Crystal record: CdN4H8Cl2 (C2/m)

CdN4H8Cl2 was built from ZnN4H8Cl2 (C2/m) by replacing Zn by Cd.

We optimised the atoms and lattice with plane-wave HSE06 in VASP, keeping the symmetry. We then ran RPA@r2SCAN (VASP) on the result. For comparison we relaxed it with r2SCAN (VASP).

Computing times, on virtual CPUs of a shared Intel Xeon server
Method | k-points | One run
HSE06 (VASP) | 2×2×3 | 4.3 min on 1 CPU
r2SCAN (VASP) | 5×5×7 | 4.8 min on 4 CPUs
LAK (VASP) | 5×5×7 | 6.7 min on 4 CPUs
DD-r2SCANH (VASP) | 3×3×4 | 3.4 min on 12 CPUs
RPA@r2SCAN (VASP) | n/a | 1.7 h on 16 CPUs
HSE06+BSE (VASP) | 5×5×7 | 19 min on 16 CPUs
One run is the wall time to compute the 15-atom cell from scratch, at fixed geometry with those k-points, plus any analysis of its bands, orbitals and charges, which differs between methods. One run of DD-r2SCANH (VASP) leaves out the run for its permittivity. Semilocal runs correct the energies, forces and stresses of HSE06 (VASP) for a coarse k-mesh, and a single run's time leaves them out. The time of a method with +BSE in its name includes its semilocal bands and screening, but not the run whose gap it borrows. The RPA's time for a cell covers about twenty starts of its program, on the primitive cell and several k-meshes, which count as one run.

The RPA's numerical error is about 5 meV per atom in a crystal with a clear gap and 15 in one without, or at times three times that, so it doesn't resolve smaller differences. Optical values are for the mean permittivity over polarisations, from direct transitions, broadened by 0.1 eV or more, and lack excitons, local fields and phonons. They have a k-mesh of their own (8×8×10), which can leave them a few per cent off. For HSE06 they come from its own bands, often on a coarser mesh. The onset of absorption is not the band gap. In tests on known crystals, it was typically 23% too low in PBEsol and 8% too low in r2SCAN, but 9% too high with the hybrid HSE06. The HSE06 k-mesh is coarse, which can put its gap about 0.1 eV off.

The crystal is monoclinic (C2/m). Its primitive cell in POSCAR format:
CdN4H8Cl2
1.0
4.6407 -4.1387 -0.0329
4.6407 4.1387 -0.0329
-1.1714 0 4.2283
H N Cl Cd
8 4 2 1
Direct
0.7444 0.3695 0.3089
0.2556 0.6305 0.6911
0.6305 0.2556 0.6911
0.3695 0.7444 0.3089
0.9789 0.3293 0.5559
0.0211 0.6707 0.4441
0.6707 0.0211 0.4441
0.3293 0.9789 0.5559
0.8501 0.2538 0.4068
0.1499 0.7462 0.5932
0.7462 0.1499 0.5932
0.2538 0.8501 0.4068
0.2864 0.2864 0.9877
0.7136 0.7136 0.0123
0 0 0

At 0 K, the machine-learned potential PET-OMat-S+D3(BJ) finds no imaginary vibration in a supercell of 30 atoms.

Property | Method and value
Band gap (eV) | HSE06 gives 5.81, r2SCAN gives 4.90
Formation energy (eV/atom) | HSE06 gives −0.412, r2SCAN gives −0.430, RPA@r2SCAN gives −0.336
Volume per atom (Å³) | HSE06 gives 10.81, r2SCAN gives 10.30
Onset of strong absorption (10 per μm), in eV | HSE06 gives 6.63, r2SCAN gives 5.70

In HSE06 the gap is indirect. The hybrid DD-r2SCANH in the program VASP disagrees on the band gap, giving 7.56 eV. Excitons were added by the Bethe-Salpeter equation (HSE06+BSE, in VASP), on PBEsol bands moved rigidly to the gap of HSE06. In tests, such excitons' binding energies lay up to 35% above those of published calculations. The ions are held still. In a polar crystal their screening weakens the real binding, at times severalfold if it is well under 1 eV. The equation's k-mesh and limited bands can put its refractive index 5% off, or 10% near the absorption edge. HSE06's gap is often 1 to 3 eV too narrow in a wide-gap crystal, and about 1 eV in a thin film, which puts the excitons too low by as much, and an index up to 15% too high. In HSE06+BSE, the lowest direct exciton's binding energy is 0.89 eV, the lowest bright exciton's energy is 5.23 eV, the onset of strong absorption is 5.14 eV and the mean refractive index at 589 nm is 1.81. The binding energy counts from the smallest direct gap, and that exciton is dark or weak.